Relaxed structures: SrMo2Si2C

In SrMo2Si2C, every Mo atom was replaced by Nb, Ta or W. Each began in the structure of SrMo2Si2C, and the atoms and the lattice relaxed within its symmetry.

SrMo2Si2C (P4/mmm), relaxed in rVV10 (VASP):
{"group": "P4/mmm", "cell": {"a": 4.248, "c": 5.63}, "sites": [["C", "1b", 0, 0, 0.5], ["Mo", "2e", 0, 0.5, 0.5], ["Si", "2h", 0.5, 0.5, 0.2229], ["Sr", "1a", 0, 0, 0]]}

SrMo2Si2C (P4/mmm), relaxed in SOGGA11 (VASP):
{"group": "P4/mmm", "cell": {"a": 4.224, "c": 5.683}, "sites": [["C", "1b", 0, 0, 0.5], ["Mo", "2e", 0, 0.5, 0.5], ["Si", "2h", 0.5, 0.5, 0.2284], ["Sr", "1a", 0, 0, 0]]}

SrMo2Si2C (P4/mmm), relaxed in LAK (VASP):
{"group": "P4/mmm", "cell": {"a": 4.248, "c": 5.618}, "sites": [["C", "1b", 0, 0, 0.5], ["Mo", "2e", 0, 0.5, 0.5], ["Si", "2h", 0.5, 0.5, 0.2228], ["Sr", "1a", 0, 0, 0]]}

SrNb2Si2C (P4/mmm), relaxed in PBEsol (our DFT code):
{"group": "P4/mmm", "cell": {"a": 4.273, "c": 5.789}, "sites": [["C", "1b", 0, 0, 0.5], ["Nb", "2e", 0, 0.5, 0.5], ["Si", "2h", 0.5, 0.5, 0.211], ["Sr", "1a", 0, 0, 0]]}

SrNb2Si2C (P4/mmm), relaxed in rVV10 (VASP):
{"group": "P4/mmm", "cell": {"a": 4.348, "c": 5.872}, "sites": [["C", "1b", 0, 0, 0.5], ["Nb", "2e", 0, 0.5, 0.5], ["Si", "2h", 0.5, 0.5, 0.2095], ["Sr", "1a", 0, 0, 0]]}

SrNb2Si2C (P4/mmm), relaxed in SOGGA11 (VASP):
{"group": "P4/mmm", "cell": {"a": 4.318, "c": 5.938}, "sites": [["C", "1b", 0, 0, 0.5], ["Nb", "2e", 0, 0.5, 0.5], ["Si", "2h", 0.5, 0.5, 0.2124], ["Sr", "1a", 0, 0, 0]]}

SrNb2Si2C (P4/mmm), relaxed in LAK (VASP):
{"group": "P4/mmm", "cell": {"a": 4.326, "c": 5.89}, "sites": [["C", "1b", 0, 0, 0.5], ["Nb", "2e", 0, 0.5, 0.5], ["Si", "2h", 0.5, 0.5, 0.2071], ["Sr", "1a", 0, 0, 0]]}

SrNb2Si2C (P4/mmm), relaxed in HSE06 (our DFT code):
{"group": "P4/mmm", "cell": {"a": 4.274, "c": 5.853}, "sites": [["C", "1b", 0, 0, 0.5], ["Nb", "2e", 0, 0.5, 0.5], ["Si", "2h", 0.5, 0.5, 0.2095], ["Sr", "1a", 0, 0, 0]]}

SrTa2Si2C (P4/mmm), relaxed in PBEsol (our DFT code):
{"group": "P4/mmm", "cell": {"a": 4.257, "c": 5.788}, "sites": [["C", "1b", 0, 0, 0.5], ["Si", "2h", 0.5, 0.5, 0.211], ["Sr", "1a", 0, 0, 0], ["Ta", "2e", 0, 0.5, 0.5]]}

SrTa2Si2C (P4/mmm), relaxed in rVV10 (VASP):
{"group": "P4/mmm", "cell": {"a": 4.322, "c": 5.873}, "sites": [["C", "1b", 0, 0, 0.5], ["Si", "2h", 0.5, 0.5, 0.2101], ["Sr", "1a", 0, 0, 0], ["Ta", "2e", 0, 0.5, 0.5]]}

SrTa2Si2C (P4/mmm), relaxed in SOGGA11 (VASP):
{"group": "P4/mmm", "cell": {"a": 4.328, "c": 5.947}, "sites": [["C", "1b", 0, 0, 0.5], ["Si", "2h", 0.5, 0.5, 0.2121], ["Sr", "1a", 0, 0, 0], ["Ta", "2e", 0, 0.5, 0.5]]}

SrTa2Si2C (P4/mmm), relaxed in LAK (VASP):
{"group": "P4/mmm", "cell": {"a": 4.304, "c": 5.874}, "sites": [["C", "1b", 0, 0, 0.5], ["Si", "2h", 0.5, 0.5, 0.2088], ["Sr", "1a", 0, 0, 0], ["Ta", "2e", 0, 0.5, 0.5]]}

SrTa2Si2C (P4/mmm), relaxed in HSE06 (our DFT code):
{"group": "P4/mmm", "cell": {"a": 4.265, "c": 5.849}, "sites": [["C", "1b", 0, 0, 0.5], ["Si", "2h", 0.5, 0.5, 0.21], ["Sr", "1a", 0, 0, 0], ["Ta", "2e", 0, 0.5, 0.5]]}

SrW2Si2C (P4/mmm), relaxed in PBEsol (our DFT code):
{"group": "P4/mmm", "cell": {"a": 4.183, "c": 5.559}, "sites": [["C", "1b", 0, 0, 0.5], ["Si", "2h", 0.5, 0.5, 0.2226], ["Sr", "1a", 0, 0, 0], ["W", "2e", 0, 0.5, 0.5]]}

SrW2Si2C (P4/mmm), relaxed in rVV10 (VASP):
{"group": "P4/mmm", "cell": {"a": 4.247, "c": 5.641}, "sites": [["C", "1b", 0, 0, 0.5], ["Si", "2h", 0.5, 0.5, 0.2216], ["Sr", "1a", 0, 0, 0], ["W", "2e", 0, 0.5, 0.5]]}

SrW2Si2C (P4/mmm), relaxed in SOGGA11 (VASP):
{"group": "P4/mmm", "cell": {"a": 4.235, "c": 5.7}, "sites": [["C", "1b", 0, 0, 0.5], ["Si", "2h", 0.5, 0.5, 0.2257], ["Sr", "1a", 0, 0, 0], ["W", "2e", 0, 0.5, 0.5]]}

SrW2Si2C (P4/mmm), relaxed in LAK (VASP):
{"group": "P4/mmm", "cell": {"a": 4.236, "c": 5.619}, "sites": [["C", "1b", 0, 0, 0.5], ["Si", "2h", 0.5, 0.5, 0.2225], ["Sr", "1a", 0, 0, 0], ["W", "2e", 0, 0.5, 0.5]]}

SrW2Si2C (P4/mmm), relaxed in HSE06 (our DFT code):
{"group": "P4/mmm", "cell": {"a": 4.196, "c": 5.584}, "sites": [["C", "1b", 0, 0, 0.5], ["Si", "2h", 0.5, 0.5, 0.2248], ["Sr", "1a", 0, 0, 0], ["W", "2e", 0, 0.5, 0.5]]}

SrTa2Si2C (P4/mmm), held on the lattice of SrMo2Si2C, relaxed in r2SCAN (our DFT code):
{"group": "P4/mmm", "cell": {"a": 4.214, "c": 5.591}, "sites": [["C", "1b", 0, 0, 0.5], ["Si", "2h", 0.5, 0.5, 0.2093], ["Sr", "1a", 0, 0, 0], ["Ta", "2e", 0, 0.5, 0.5]]}

SrTa2Si2C (P4/mmm), held on the lattice of SrMo2Si2C, relaxed in PBEsol (our DFT code):
{"group": "P4/mmm", "cell": {"a": 4.184, "c": 5.541}, "sites": [["C", "1b", 0, 0, 0.5], ["Si", "2h", 0.5, 0.5, 0.2095], ["Sr", "1a", 0, 0, 0], ["Ta", "2e", 0, 0.5, 0.5]]}

SrTa2Si2C (P4/mmm), held on the lattice of SrMo2Si2C, relaxed in rVV10 (VASP):
{"group": "P4/mmm", "cell": {"a": 4.248, "c": 5.631}, "sites": [["C", "1b", 0, 0, 0.5], ["Si", "2h", 0.5, 0.5, 0.2081], ["Sr", "1a", 0, 0, 0], ["Ta", "2e", 0, 0.5, 0.5]]}

SrTa2Si2C (P4/mmm), held on the lattice of SrMo2Si2C, relaxed in SOGGA11 (VASP):
{"group": "P4/mmm", "cell": {"a": 4.224, "c": 5.683}, "sites": [["C", "1b", 0, 0, 0.5], ["Si", "2h", 0.5, 0.5, 0.2084], ["Sr", "1a", 0, 0, 0], ["Ta", "2e", 0, 0.5, 0.5]]}

SrTa2Si2C (P4/mmm), held on the lattice of SrMo2Si2C, relaxed in LAK (VASP):
{"group": "P4/mmm", "cell": {"a": 4.248, "c": 5.618}, "sites": [["C", "1b", 0, 0, 0.5], ["Si", "2h", 0.5, 0.5, 0.2076], ["Sr", "1a", 0, 0, 0], ["Ta", "2e", 0, 0.5, 0.5]]}

SrTa2Si2C (P4/mmm), held on the lattice of SrMo2Si2C, relaxed in HSE06 (our DFT code):
{"group": "P4/mmm", "cell": {"a": 4.189, "c": 5.58}, "sites": [["C", "1b", 0, 0, 0.5], ["Si", "2h", 0.5, 0.5, 0.2081], ["Sr", "1a", 0, 0, 0], ["Ta", "2e", 0, 0.5, 0.5]]}
